Relaxed structures: Ta7Mo

One point defect at a time was put into Ta7Mo: Ta-on-Mo antisite; Ta vacancy (site 4 of 5); Mo-on-Ta antisite (site 4 of 5). The perfect cell has 32 atoms. Its lattice was held, and the atoms relaxed.

Ta7Mo (Pmmm), relaxed in r2SCAN+D3(BJ)-ATM:
{"group": "Pmmm", "cell": {"a": 3.271, "b": 4.647, "c": 9.248}, "sites": [["Mo", "1h", 0.5, 0.5, 0.5], ["Ta", "1a", 0, 0, 0], ["Ta", "1c", 0, 0, 0.5], ["Ta", "1f", 0.5, 0.5, 0], ["Ta", "2r", 0, 0.5, 0.2614], ["Ta", "2s", 0.5, 0, 0.2457]]}

A neutral Ta-on-Mo antisite in Ta7Mo (Pmmm), 32-atom cell, relaxed in r2SCAN:
{"group": "Fmmm", "cell": {"a": 9.317, "b": 13.114, "c": 18.549}, "sites": [["Mo", "4a", 0, 0, 0], ["Mo", "8h", 0, 0.249, 0.5], ["Ta", "4b", 0, 0, 0.5], ["Ta", "8c", 0, 0.25, 0.25], ["Ta", "8i", 0, 0, 0.2494], ["Ta", "16j", 0.25, 0.25, 0.1274], ["Ta", "16k", 0.25, 0.1246, 0.25], ["Ta", "16m", 0, 0.1239, 0.1193], ["Ta", "16m", 0, 0.1277, 0.3783], ["Ta", "16n", 0.2468, 0, 0.3743], ["Ta", "16o", 0.2471, 0.127, 0]]}

A neutral Ta-on-Mo antisite in Ta7Mo (Pmmm), 32-atom cell, relaxed in PBEsol:
{"group": "Fmmm", "cell": {"a": 9.243, "b": 13.036, "c": 18.422}, "sites": [["Mo", "4a", 0, 0, 0], ["Mo", "8h", 0, 0.2492, 0.5], ["Ta", "4b", 0, 0, 0.5], ["Ta", "8c", 0, 0.25, 0.25], ["Ta", "8i", 0, 0, 0.2494], ["Ta", "16j", 0.25, 0.25, 0.1269], ["Ta", "16k", 0.25, 0.1246, 0.25], ["Ta", "16m", 0, 0.1241, 0.1197], ["Ta", "16m", 0, 0.1273, 0.378], ["Ta", "16n", 0.2474, 0, 0.3745], ["Ta", "16o", 0.2471, 0.1268, 0]]}

A neutral Ta-on-Mo antisite in Ta7Mo (Pmmm), 32-atom cell, relaxed in r2SCAN+D3(BJ)-ATM:
{"group": "Fmmm", "cell": {"a": 9.294, "b": 13.086, "c": 18.496}, "sites": [["Mo", "4a", 0, 0, 0], ["Mo", "8h", 0, 0.2491, 0.5], ["Ta", "4b", 0, 0, 0.5], ["Ta", "8c", 0, 0.25, 0.25], ["Ta", "8i", 0, 0, 0.2495], ["Ta", "16j", 0.25, 0.25, 0.1274], ["Ta", "16k", 0.25, 0.1247, 0.25], ["Ta", "16m", 0, 0.1238, 0.1192], ["Ta", "16m", 0, 0.1277, 0.3784], ["Ta", "16n", 0.2467, 0, 0.3743], ["Ta", "16o", 0.2472, 0.1269, 0]]}

A neutral Ta vacancy (site 4 of 5) in Ta7Mo (Pmmm), 32-atom cell, relaxed in r2SCAN (doubtful: the result may have an error that comes from the set-up or the analysis):
{"group": "Fmm2", "cell": {"a": 9.317, "b": 13.114, "c": 18.549}, "sites": [["Mo", "8c", 0, 0.1246, 0.4996], ["Mo", "8c", 0, 0.1247, 0.996], ["Ta", "4a", 0, 0, 0.1177], ["Ta", "4a", 0, 0, 0.3807], ["Ta", "4a", 0, 0, 0.6203], ["Ta", "8b", 0.25, 0.25, 0.2515], ["Ta", "8b", 0.25, 0.25, 0.4992], ["Ta", "8c", 0, 0.119, 0.7554], ["Ta", "8c", 0, 0.1259, 0.2508], ["Ta", "8c", 0, 0.2419, 0.381], ["Ta", "8c", 0, 0.2481, 0.6215], ["Ta", "8d", 0.2445, 0, 0.2466], ["Ta", "8d", 0.2493, 0, 0.5016], ["Ta", "16e", 0.2356, 0.1186, 0.8728], ["Ta", "16e", 0.2487, 0.1269, 0.1258]]}

A neutral Ta vacancy (site 4 of 5) in Ta7Mo (Pmmm), 32-atom cell, relaxed in PBEsol (doubtful: the result may have an error that comes from the set-up or the analysis):
{"group": "Fmm2", "cell": {"a": 9.243, "b": 13.036, "c": 18.422}, "sites": [["Mo", "8c", 0, 0.1247, 0.4994], ["Mo", "8c", 0, 0.1248, 0.9966], ["Ta", "4a", 0, 0, 0.1182], ["Ta", "4a", 0, 0, 0.3802], ["Ta", "4a", 0, 0, 0.6205], ["Ta", "8b", 0.25, 0.25, 0.2515], ["Ta", "8b", 0.25, 0.25, 0.4992], ["Ta", "8c", 0, 0.1196, 0.7547], ["Ta", "8c", 0, 0.126, 0.2511], ["Ta", "8c", 0, 0.2429, 0.3806], ["Ta", "8c", 0, 0.2485, 0.6215], ["Ta", "8d", 0.2447, 0, 0.2471], ["Ta", "8d", 0.2498, 0, 0.0012], ["Ta", "16e", 0.2368, 0.1194, 0.8732], ["Ta", "16e", 0.249, 0.1267, 0.1255]]}

A neutral Ta vacancy (site 4 of 5) in Ta7Mo (Pmmm), 32-atom cell, relaxed in r2SCAN+D3(BJ)-ATM (doubtful: the result may have an error that comes from the set-up or the analysis):
{"group": "Fmm2", "cell": {"a": 9.294, "b": 13.086, "c": 18.496}, "sites": [["Mo", "8c", 0, 0.1245, 0.4996], ["Mo", "8c", 0, 0.1247, 0.9959], ["Ta", "4a", 0, 0, 0.1178], ["Ta", "4a", 0, 0, 0.3807], ["Ta", "4a", 0, 0, 0.6203], ["Ta", "8b", 0.25, 0.25, 0.2515], ["Ta", "8b", 0.25, 0.25, 0.4992], ["Ta", "8c", 0, 0.119, 0.7554], ["Ta", "8c", 0, 0.126, 0.2508], ["Ta", "8c", 0, 0.2417, 0.381], ["Ta", "8c", 0, 0.248, 0.6215], ["Ta", "8d", 0.2445, 0, 0.2466], ["Ta", "8d", 0.2495, 0, 0.5016], ["Ta", "16e", 0.2351, 0.1185, 0.8728], ["Ta", "16e", 0.2486, 0.127, 0.1258]]}

A neutral Mo-on-Ta antisite (site 4 of 5) in Ta7Mo (Pmmm), 32-atom cell, relaxed in r2SCAN (doubtful: the result may have an error that comes from the set-up or the analysis):
{"group": "Fmm2", "cell": {"a": 9.317, "b": 13.114, "c": 18.549}, "sites": [["Mo", "4a", 0, 0, 0.8785], ["Mo", "8c", 0, 0.1242, 0.9983], ["Mo", "8c", 0, 0.1251, 0.4999], ["Ta", "4a", 0, 0, 0.1188], ["Ta", "4a", 0, 0, 0.3809], ["Ta", "4a", 0, 0, 0.6197], ["Ta", "8b", 0.25, 0.25, 0.2504], ["Ta", "8b", 0.25, 0.25, 0.4997], ["Ta", "8c", 0, 0.1237, 0.7516], ["Ta", "8c", 0, 0.1252, 0.2503], ["Ta", "8c", 0, 0.2472, 0.3808], ["Ta", "8c", 0, 0.2493, 0.62], ["Ta", "8d", 0.2487, 0, 0.5009], ["Ta", "8d", 0.249, 0, 0.2489], ["Ta", "16e", 0.245, 0.1226, 0.8732], ["Ta", "16e", 0.2494, 0.1256, 0.1269]]}

A neutral Mo-on-Ta antisite (site 4 of 5) in Ta7Mo (Pmmm), 32-atom cell, relaxed in PBEsol (doubtful: the result may have an error that comes from the set-up or the analysis):
{"group": "Fmm2", "cell": {"a": 9.243, "b": 13.036, "c": 18.422}, "sites": [["Mo", "4a", 0, 0, 0.8783], ["Mo", "8c", 0, 0.1241, 0.9984], ["Mo", "8c", 0, 0.1252, 0.4999], ["Ta", "4a", 0, 0, 0.1192], ["Ta", "4a", 0, 0, 0.3803], ["Ta", "4a", 0, 0, 0.6201], ["Ta", "8b", 0.25, 0.25, 0.2504], ["Ta", "8b", 0.25, 0.25, 0.4998], ["Ta", "8c", 0, 0.1236, 0.7515], ["Ta", "8c", 0, 0.1253, 0.2503], ["Ta", "8c", 0, 0.248, 0.3804], ["Ta", "8c", 0, 0.2494, 0.6204], ["Ta", "8d", 0.2489, 0, 0.249], ["Ta", "8d", 0.2489, 0, 0.5007], ["Ta", "16e", 0.2457, 0.1229, 0.8737], ["Ta", "16e", 0.2495, 0.1256, 0.1264]]}

A neutral Mo-on-Ta antisite (site 4 of 5) in Ta7Mo (Pmmm), 32-atom cell, relaxed in r2SCAN+D3(BJ)-ATM (doubtful: the result may have an error that comes from the set-up or the analysis):
{"group": "Fmm2", "cell": {"a": 9.294, "b": 13.086, "c": 18.496}, "sites": [["Mo", "4a", 0, 0, 0.8786], ["Mo", "8c", 0, 0.1242, 0.9983], ["Mo", "8c", 0, 0.1251, 0.4999], ["Ta", "4a", 0, 0, 0.1188], ["Ta", "4a", 0, 0, 0.381], ["Ta", "4a", 0, 0, 0.6196], ["Ta", "8b", 0.25, 0.25, 0.2504], ["Ta", "8b", 0.25, 0.25, 0.4997], ["Ta", "8c", 0, 0.1238, 0.7515], ["Ta", "8c", 0, 0.1251, 0.2503], ["Ta", "8c", 0, 0.2472, 0.3808], ["Ta", "8c", 0, 0.2494, 0.62], ["Ta", "8d", 0.2488, 0, 0.5009], ["Ta", "8d", 0.2491, 0, 0.2489], ["Ta", "16e", 0.245, 0.1227, 0.8732], ["Ta", "16e", 0.2494, 0.1256, 0.127]]}
